Relaxed structures: HfZr2VS8

In HfZr2VS8, every S atom was replaced by O, Se or Te. Each began in the structure of HfZr2VS8, and the atoms and the lattice relaxed within its symmetry.

HfZr2VS8 (P3m1), spin-polarized, unstable to distortion according to a learned potential, relaxed in LDA (SIESTA):
{"group": "P3m1", "cell": {"a": 3.501, "c": 22.134}, "sites": [["Hf", "1a", 0, 0, 0.0059], ["S", "1b", "1/3", "2/3", 0.0724], ["S", "1b", "1/3", "2/3", 0.309], ["S", "1b", "1/3", "2/3", 0.5619], ["S", "1b", "1/3", "2/3", 0.8179], ["S", "1c", "2/3", "1/3", 0.1914], ["S", "1c", "2/3", "1/3", 0.426], ["S", "1c", "2/3", "1/3", 0.6821], ["S", "1c", "2/3", "1/3", 0.9393], ["V", "1a", 0, 0, 0.2502], ["Zr", "1a", 0, 0, 0.494], ["Zr", "1a", 0, 0, 0.75]]}

HfZr2VTe8 (P3m1), spin-polarized, unstable to distortion according to a learned potential, relaxed in LDA (SIESTA):
{"group": "P3m1", "cell": {"a": 3.812, "c": 25.696}, "sites": [["Hf", "1a", 0, 0, 0.0051], ["Te", "1b", "1/3", "2/3", 0.0747], ["Te", "1b", "1/3", "2/3", 0.3113], ["Te", "1b", "1/3", "2/3", 0.566], ["Te", "1b", "1/3", "2/3", 0.8215], ["Te", "1c", "2/3", "1/3", 0.188], ["Te", "1c", "2/3", "1/3", 0.4236], ["Te", "1c", "2/3", "1/3", 0.6792], ["Te", "1c", "2/3", "1/3", 0.9356], ["V", "1a", 0, 0, 0.2496], ["Zr", "1a", 0, 0, 0.4949], ["Zr", "1a", 0, 0, 0.7504]]}

HfZr2VSe8 (P3m1), held on the lattice of HfZr2VS8, spin-polarized, relaxed in rev-vdW-DF2 (VASP):
{"group": "P3m1", "cell": {"a": 3.563, "c": 22.898}, "sites": [["Hf", "1a", 0, 0, 0.0056], ["Se", "1b", "1/3", "2/3", 0.0771], ["Se", "1b", "1/3", "2/3", 0.3126], ["Se", "1b", "1/3", "2/3", 0.5668], ["Se", "1b", "1/3", "2/3", 0.8227], ["Se", "1c", "2/3", "1/3", 0.1872], ["Se", "1c", "2/3", "1/3", 0.4215], ["Se", "1c", "2/3", "1/3", 0.6776], ["Se", "1c", "2/3", "1/3", 0.9345], ["V", "1a", 0, 0, 0.2498], ["Zr", "1a", 0, 0, 0.4944], ["Zr", "1a", 0, 0, 0.7502]]}
